Relaxed structures: AuInTe2

Biaxial strain was applied to AuInTe2 in the (001) plane. Positive strain is tensile. Indices refer to the conventional cell of the ordered crystal (P1). The atoms and the rest of the lattice relaxed, so that the only stress is the imposed one.

AuInTe2 (P1), relaxed in PBEsol (our DFT code):
8
Lattice="-4.5201 0 0.0004 -0.1537 7.3319 0.0018 0.0621 1.7337 -7.1731" pbc="T T T"
Au -0.432 5.91 -5.32
Te -1.737 8.162 -5.307
Te -3.003 4.203 -5.029
In -4.424 2.19 -3.493
In -2.886 5.344 -2.465
Te -2.743 0.712 -1.677
Te -0.631 3.976 -1.289
Au -0.104 0.018 -0.015

AuInTe2 (P1), relaxed in LDA (VASP):
8
Lattice="-4.4533 0.0153 0.015 -0.176 7.2832 -0.0552 0.0789 1.7788 -7.0949" pbc="T T T"
Au -0.486 5.867 -5.369
Te -1.754 8.137 -5.303
Te -2.962 4.227 -4.995
In -4.326 2.2 -3.451
In -2.821 5.356 -2.449
Te -2.67 0.758 -1.612
Te -0.604 3.976 -1.281
Au -0.121 0.038 -0.008

AuInTe2 (P1), relaxed in r2SCAN+SOC (our DFT code):
8
Lattice="-4.6964 -0.0503 -0.0557 -0.0783 7.4345 0.2009 -0.0054 1.5616 -7.4129" pbc="T T T"
Au -4.766 8.918 -7.244
Te -1.607 8.191 -5.256
Au -0.25 5.998 -5.156
Te -3.172 4.068 -5.117
In -4.683 2.111 -3.601
In -3.115 5.271 -2.557
Te -2.981 0.523 -1.89
Te -0.753 3.961 -1.393

AuInTe2 (P1), relaxed in HSE06 (our DFT code):
8
Lattice="-4.7209 -0.0606 -0.0966 -0.0611 7.4051 0.2675 -0.0643 1.4924 -7.5663" pbc="T T T"
Au -4.746 1.428 -7.64
Te -1.606 8.185 -5.297
Au -0.282 5.969 -5.2
Te -3.211 4.043 -5.145
In -4.728 2.05 -3.723
In -3.155 5.17 -2.574
Te -3.043 0.452 -2.021
Te -0.791 3.858 -1.454

AuInTe2 (P1), -1.6% biaxial strain in the (001) plane, relaxed in r2SCAN (our DFT code):
8
Lattice="-4.6222 -0.0458 -0.0637 -0.0826 7.3107 0.1996 -0.0227 1.528 -7.5247" pbc="T T T"
Au -4.635 1.491 -7.58
Te -1.649 8.098 -5.38
Au -0.32 5.892 -5.268
Te -3.106 4.036 -5.144
In -4.625 2.052 -3.686
In -3.032 5.145 -2.556
Te -2.918 0.518 -1.946
Te -0.724 3.831 -1.391

AuInTe2 (P1), -1.6% biaxial strain in the (001) plane, relaxed in PBEsol (our DFT code):
8
Lattice="-4.4466 0.0009 -0.0007 -0.1528 7.2138 0.0146 0.0602 1.6927 -7.2766" pbc="T T T"
Au -0.448 5.813 -5.4
Te -1.755 8.055 -5.41
Te -2.94 4.134 -5.061
In -4.385 2.131 -3.542
In -2.818 5.235 -2.484
Te -2.675 0.705 -1.72
Te -0.605 3.875 -1.283
Au -0.082 0.034 -0.012

AuInTe2 (P1), -1.6% biaxial strain in the (001) plane, relaxed in MS0 (VASP):
8
Lattice="-4.6115 -0.08 -0.076 -0.0296 7.3152 0.2933 -0.031 1.4307 -7.4622" pbc="T T T"
Au -0.376 5.831 -5.157
Te -1.593 8.08 -5.241
Te -3.072 4.056 -5.065
In -4.547 1.983 -3.696
In -3.003 5.055 -2.436
Te -2.893 0.422 -1.925
Te -0.691 3.716 -1.337
Au -0.033 7.315 0.275

AuInTe2 (P1), -1.6% biaxial strain in the (001) plane, relaxed in HSE06 (our DFT code):
8
Lattice="-4.6455 -0.0592 -0.1014 -0.0622 7.2848 0.3342 -0.0765 1.3859 -7.6542" pbc="T T T"
Au -4.678 1.342 -7.741
Te -1.637 8.054 -5.318
Au -0.331 5.837 -5.223
Te -3.135 3.976 -5.146
In -4.663 1.961 -3.777
In -3.094 5.02 -2.545
Te -2.972 0.402 -2.061
Te -0.774 3.693 -1.43

AuInTe2 (P1), -0.8% biaxial strain in the (001) plane, relaxed in r2SCAN (our DFT code):
8
Lattice="-4.6597 -0.0459 -0.0585 -0.0838 7.3694 0.1883 -0.0128 1.5563 -7.4744" pbc="T T T"
Au -4.75 8.875 -7.331
Te -1.636 8.152 -5.336
Au -0.294 5.949 -5.228
Te -3.14 4.061 -5.132
In -4.652 2.086 -3.651
In -3.064 5.208 -2.557
Te -2.951 0.527 -1.921
Te -0.733 3.895 -1.396

AuInTe2 (P1), -0.8% biaxial strain in the (001) plane, relaxed in PBEsol (our DFT code):
8
Lattice="-4.4827 0.0011 -0.0004 -0.1543 7.2721 0.0078 0.0606 1.7135 -7.2255" pbc="T T T"
Au -0.444 5.86 -5.363
Te -1.748 8.109 -5.36
Te -2.972 4.171 -5.045
In -4.402 2.16 -3.519
In -2.852 5.289 -2.474
Te -2.708 0.709 -1.698
Te -0.618 3.923 -1.287
Au -0.092 0.028 -0.013

AuInTe2 (P1), -0.8% biaxial strain in the (001) plane, relaxed in MS0 (VASP):
8
Lattice="-4.6492 -0.0797 -0.0873 -0.0297 7.3722 0.2262 -0.0477 1.5172 -7.4365" pbc="T T T"
Au -4.687 8.796 -7.277
Te -1.565 8.137 -5.268
Au -0.294 5.922 -5.154
Te -3.157 4.008 -5.133
In -4.661 2.044 -3.629
In -3.051 5.169 -2.574
Te -2.95 0.473 -1.935
Te -0.729 3.892 -1.38

AuInTe2 (P1), -0.8% biaxial strain in the (001) plane, relaxed in HSE06 (our DFT code):
8
Lattice="-4.6832 -0.0591 -0.0985 -0.0632 7.3424 0.3073 -0.0696 1.4321 -7.6096" pbc="T T T"
Au -4.709 1.379 -7.691
Te -1.624 8.118 -5.301
Au -0.311 5.899 -5.208
Te -3.175 4.01 -5.141
In -4.694 2.002 -3.749
In -3.123 5.088 -2.552
Te -3.005 0.423 -2.042
Te -0.783 3.767 -1.437

AuInTe2 (P1), +0.8% biaxial strain in the (001) plane, relaxed in r2SCAN (our DFT code):
8
Lattice="-4.7354 -0.0472 -0.0481 -0.0843 7.4892 0.1821 0.0075 1.597 -7.3825" pbc="T T T"
Au -4.796 9.005 -7.222
Te -1.598 8.255 -5.24
Te -3.209 4.097 -5.105
Au -0.232 6.055 -5.14
In -4.716 2.149 -3.575
In -3.147 5.33 -2.561
Te -3.014 0.536 -1.88
Te -0.76 4.022 -1.405

AuInTe2 (P1), +0.8% biaxial strain in the (001) plane, relaxed in PBEsol (our DFT code):
8
Lattice="-4.5556 0.0004 0.0033 -0.1556 7.3905 0.0011 0.067 1.7483 -7.1208" pbc="T T T"
Au -0.416 5.958 -5.28
Te -1.727 8.211 -5.251
Te -3.032 4.232 -5.006
In -4.448 2.219 -3.462
In -2.921 5.397 -2.453
Te -2.775 0.713 -1.656
Te -0.644 4.027 -1.287
Au -0.109 0.008 -0.014

AuInTe2 (P1), +0.8% biaxial strain in the (001) plane, relaxed in MS0 (VASP):
8
Lattice="-4.7248 -0.0813 -0.0853 -0.0291 7.4915 0.203 -0.039 1.5761 -7.3598" pbc="T T T"
Au -4.739 8.939 -7.178
Te -3.201 3.991 -5.156
Te -1.495 8.204 -5.165
Au -0.139 6.029 -5.043
In -4.712 2.123 -3.57
In -3.24 5.352 -2.651
Te -3.03 0.509 -1.882
Te -0.833 4.068 -1.455

AuInTe2 (P1), +0.8% biaxial strain in the (001) plane, relaxed in HSE06 (our DFT code):
8
Lattice="-4.7593 -0.0599 -0.094 -0.0631 7.4601 0.2635 -0.0575 1.5141 -7.5306" pbc="T T T"
Au -4.835 8.898 -7.334
Te -1.594 8.24 -5.263
Au -0.265 6.02 -5.17
Te -3.252 4.07 -5.133
In -4.763 2.079 -3.695
In -3.188 5.223 -2.572
Te -3.076 0.456 -2.01
Te -0.801 3.913 -1.456

AuInTe2 (P1), +1.6% biaxial strain in the (001) plane, relaxed in r2SCAN (our DFT code):
8
Lattice="-4.7729 -0.0474 -0.0414 -0.085 7.5485 0.1784 0.0196 1.618 -7.3364" pbc="T T T"
Au -4.814 9.072 -7.166
Te -1.576 8.306 -5.195
Te -3.244 4.115 -5.088
Au -0.201 6.106 -5.1
In -4.747 2.18 -3.535
In -3.19 5.392 -2.56
Te -3.043 0.542 -1.859
Te -0.773 4.086 -1.407

AuInTe2 (P1), +1.6% biaxial strain in the (001) plane, relaxed in PBEsol (our DFT code):
8
Lattice="-4.5918 0.0004 0.0084 -0.1568 7.4492 0.0019 0.0755 1.7616 -7.0661" pbc="T T T"
Au -0.391 6.007 -5.235
Te -1.713 8.256 -5.192
Te -3.062 4.252 -4.982
In -4.477 2.247 -3.422
In -2.958 5.452 -2.443
Te -2.806 0.713 -1.633
Te -0.656 4.083 -1.284
Au -0.267 7.445 -0.007

AuInTe2 (P1), +1.6% biaxial strain in the (001) plane, relaxed in LDA (VASP):
8
Lattice="-4.5241 0.0157 0.0179 -0.1795 7.3988 -0.0536 0.0836 1.8045 -6.9895" pbc="T T T"
Au -0.467 5.955 -5.287
Te -1.736 8.232 -5.185
Te -3.013 4.298 -4.946
In -4.36 2.253 -3.403
In -2.895 5.457 -2.411
Te -2.734 0.757 -1.567
Te -0.634 4.062 -1.279
Au -0.147 0.023 -0.014

AuInTe2 (P1), +1.6% biaxial strain in the (001) plane, relaxed in r2SCAN+SOC (our DFT code):
8
Lattice="-4.7711 -0.0509 -0.0405 -0.0798 7.5536 0.1933 0.0222 1.6041 -7.3131" pbc="T T T"
Au -4.798 9.049 -7.118
Te -1.557 8.285 -5.153
Te -3.237 4.089 -5.087
Au -0.17 6.098 -5.059
In -4.747 2.177 -3.51
In -3.213 5.406 -2.567
Te -3.039 0.538 -1.839
Te -0.786 4.102 -1.404

AuInTe2 (P1), +1.6% biaxial strain in the (001) plane, relaxed in MS0 (VASP):
8
Lattice="-4.762 -0.0814 -0.066 -0.0299 7.5499 0.1647 -0.0076 1.6298 -7.2766" pbc="T T T"
Au -4.745 9.047 -7.111
Te -3.259 4.02 -5.128
Te -1.473 8.277 -5.136
Au -0.128 6.09 -5.03
In -4.739 2.163 -3.489
In -3.225 5.42 -2.645
Te -3.046 0.529 -1.834
Te -0.805 4.16 -1.44

AuInTe2 (P1), +1.6% biaxial strain in the (001) plane, relaxed in HSE06 (our DFT code):
8
Lattice="-4.797 -0.0601 -0.0901 -0.0636 7.5187 0.2503 -0.0488 1.5457 -7.4921" pbc="T T T"
Au -4.859 8.977 -7.301
Te -1.577 8.299 -5.238
Te -3.291 4.099 -5.123
Au -0.244 6.077 -5.147
In -4.795 2.113 -3.666
In -3.223 5.285 -2.574
Te -3.108 0.465 -1.994
Te -0.81 3.979 -1.461

AuInTe2 (P1), +1.6% biaxial strain in the (001) plane, other dimensions held, relaxed in r2SCAN (our DFT code):
8
Lattice="-4.773 -0.0477 -0.054 -0.0848 7.5488 0.191 -0.0012 1.6021 -7.4273" pbc="T T T"
Au -4.824 9.057 -7.257
Te -1.578 8.316 -5.257
Te -3.258 4.122 -5.128
Au -0.217 6.109 -5.144
In -4.76 2.167 -3.593
In -3.198 5.372 -2.588
Te -3.061 0.524 -1.907
Te -0.786 4.062 -1.438

AuInTe2 (P1), +1.6% biaxial strain in the (001) plane, other dimensions held, relaxed in PBEsol (our DFT code):
8
Lattice="-4.5918 0.0004 0.0006 -0.1568 7.4492 0.0025 0.0632 1.7607 -7.1738" pbc="T T T"
Au -0.423 6.017 -5.311
Te -1.709 8.286 -5.294
Te -3.086 4.278 -5.028
In -4.481 2.238 -3.485
In -2.953 5.43 -2.466
Te -2.813 0.699 -1.686
Te -0.657 4.057 -1.31
Au -0.249 7.447 -0.014

AuInTe2 (P1), +1.6% biaxial strain in the (001) plane, other dimensions held, relaxed in MS0 (VASP):
8
Lattice="-4.7622 -0.082 -0.0825 -0.0295 7.5511 0.2092 -0.0343 1.5834 -7.3888" pbc="T T T"
Au -4.779 8.989 -7.205
Te -3.25 4.03 -5.159
Te -1.484 8.266 -5.178
Au -0.134 6.084 -5.045
In -4.75 2.141 -3.584
In -3.238 5.391 -2.652
Te -3.083 0.499 -1.892
Te -0.821 4.105 -1.476

AuInTe2 (P1), +1.6% biaxial strain in the (001) plane, other dimensions held, relaxed in HSE06 (our DFT code):
8
Lattice="-4.7972 -0.0609 -0.0999 -0.0635 7.5206 0.2984 -0.0654 1.4935 -7.5742" pbc="T T T"
Au -4.863 8.925 -7.345
Au -0.247 6.067 -5.151
Te -1.574 8.292 -5.249
Te -3.297 4.086 -5.143
In -4.805 2.087 -3.71
In -3.241 5.25 -2.583
Te -3.125 0.426 -2.039
Te -0.827 3.934 -1.481
